Relaxed structures: V3S5Se

In V3S5Se, every V atom was replaced by Ti, Nb or Sn. Each began in the structure of V3S5Se, and the atoms and the lattice relaxed within its symmetry.

Ti3S5Se (P3m1), relaxed in rVV10:
{"group": "P3m1", "cell": {"a": 3.399, "c": 18.05}, "sites": [["S", "1a", 0, 0, 0.0876], ["S", "1b", "1/3", "2/3", 0.5801], ["S", "1b", "1/3", "2/3", 0.7466], ["S", "1c", "2/3", "1/3", 0.2506], ["S", "1c", "2/3", "1/3", 0.4172], ["Se", "1a", 0, 0, 0.9132], ["Ti", "1a", 0, 0, 0.3344], ["Ti", "1b", "1/3", "2/3", 0.0086], ["Ti", "1c", "2/3", "1/3", 0.6636]]}

Ti3S5Se (P3m1), relaxed in HSE06+D3(BJ):
{"group": "P3m1", "cell": {"a": 3.308, "c": 17.509}, "sites": [["S", "1a", 0, 0, 0.0888], ["S", "1b", "1/3", "2/3", 0.5795], ["S", "1b", "1/3", "2/3", 0.7484], ["S", "1c", "2/3", "1/3", 0.2491], ["S", "1c", "2/3", "1/3", 0.4181], ["Se", "1a", 0, 0, 0.9122], ["Ti", "1a", 0, 0, 0.334], ["Ti", "1b", "1/3", "2/3", 0.0076], ["Ti", "1c", "2/3", "1/3", 0.6643]]}

Nb3S5Se (P3m1), relaxed in rVV10:
{"group": "P3m1", "cell": {"a": 3.395, "c": 18.443}, "sites": [["Nb", "1a", 0, 0, 0.3342], ["Nb", "1b", "1/3", "2/3", 0.0078], ["Nb", "1c", "2/3", "1/3", 0.6634], ["S", "1a", 0, 0, 0.0906], ["S", "1b", "1/3", "2/3", 0.5783], ["S", "1b", "1/3", "2/3", 0.7483], ["S", "1c", "2/3", "1/3", 0.2488], ["S", "1c", "2/3", "1/3", 0.4187], ["Se", "1a", 0, 0, 0.9119]]}

Nb3S5Se (P3m1), relaxed in HSE06+D3(BJ):
{"group": "P3m1", "cell": {"a": 3.292, "c": 17.606}, "sites": [["Nb", "1a", 0, 0, 0.334], ["Nb", "1b", "1/3", "2/3", 0.0073], ["Nb", "1c", "2/3", "1/3", 0.6638], ["S", "1a", 0, 0, 0.0933], ["S", "1b", "1/3", "2/3", 0.5758], ["S", "1b", "1/3", "2/3", 0.7514], ["S", "1c", "2/3", "1/3", 0.2458], ["S", "1c", "2/3", "1/3", 0.4214], ["Se", "1a", 0, 0, 0.9092]]}

Sn3S5Se (P3m1), unstable to distortion according to a learned potential, relaxed in rVV10 (doubtful: it relaxed to a cell whose proportions differ from the given one's by over 8%):
{"group": "P3m1", "cell": {"a": 3.729, "c": 17.433}, "sites": [["S", "1a", 0, 0, 0.0959], ["S", "1b", "1/3", "2/3", 0.5733], ["S", "1b", "1/3", "2/3", 0.7607], ["S", "1c", "2/3", "1/3", 0.2399], ["S", "1c", "2/3", "1/3", 0.4269], ["Se", "1a", 0, 0, 0.901], ["Sn", "1a", 0, 0, 0.3338], ["Sn", "1b", "1/3", "2/3", 0.0041], ["Sn", "1c", "2/3", "1/3", 0.6664]]}

Sn3S5Se (P3m1), unstable to distortion according to a learned potential, relaxed in HSE06+D3(BJ):
{"group": "P3m1", "cell": {"a": 3.564, "c": 17.721}, "sites": [["S", "1a", 0, 0, 0.0933], ["S", "1b", "1/3", "2/3", 0.576], ["S", "1b", "1/3", "2/3", 0.7545], ["S", "1c", "2/3", "1/3", 0.2443], ["S", "1c", "2/3", "1/3", 0.4227], ["Se", "1a", 0, 0, 0.9079], ["Sn", "1a", 0, 0, 0.3334], ["Sn", "1b", "1/3", "2/3", 0.0049], ["Sn", "1c", "2/3", "1/3", 0.665]]}

Sn3S5Se (P3m1), held on the lattice of V3S5Se, relaxed in r2SCAN+D3(BJ):
{"group": "P3m1", "cell": {"a": 3.195, "c": 18.08}, "sites": [["S", "1a", 0, 0, 0.1014], ["S", "1b", "1/3", "2/3", 0.5687], ["S", "1b", "1/3", "2/3", 0.7529], ["S", "1c", "2/3", "1/3", 0.2449], ["S", "1c", "2/3", "1/3", 0.4285], ["Se", "1a", 0, 0, 0.8988], ["Sn", "1a", 0, 0, 0.3366], ["Sn", "1b", "1/3", "2/3", 0.0099], ["Sn", "1c", "2/3", "1/3", 0.6605]]}

Sn3S5Se (P3m1), held on the lattice of V3S5Se, relaxed in rVV10:
{"group": "P3m1", "cell": {"a": 3.24, "c": 18.099}, "sites": [["S", "1a", 0, 0, 0.11], ["S", "1b", "1/3", "2/3", 0.5634], ["S", "1b", "1/3", "2/3", 0.754], ["S", "1c", "2/3", "1/3", 0.2436], ["S", "1c", "2/3", "1/3", 0.4322], ["Se", "1a", 0, 0, 0.888], ["Sn", "1a", 0, 0, 0.3379], ["Sn", "1b", "1/3", "2/3", 0.0148], ["Sn", "1c", "2/3", "1/3", 0.6581]]}

Sn3S5Se (P3m1), held on the lattice of V3S5Se, relaxed in HSE06+D3(BJ):
{"group": "P3m1", "cell": {"a": 3.137, "c": 17.483}, "sites": [["S", "1a", 0, 0, 0.1055], ["S", "1b", "1/3", "2/3", 0.5652], ["S", "1b", "1/3", "2/3", 0.7566], ["S", "1c", "2/3", "1/3", 0.2417], ["S", "1c", "2/3", "1/3", 0.432], ["Se", "1a", 0, 0, 0.8935], ["Sn", "1a", 0, 0, 0.3367], ["Sn", "1b", "1/3", "2/3", 0.0106], ["Sn", "1c", "2/3", "1/3", 0.6603]]}
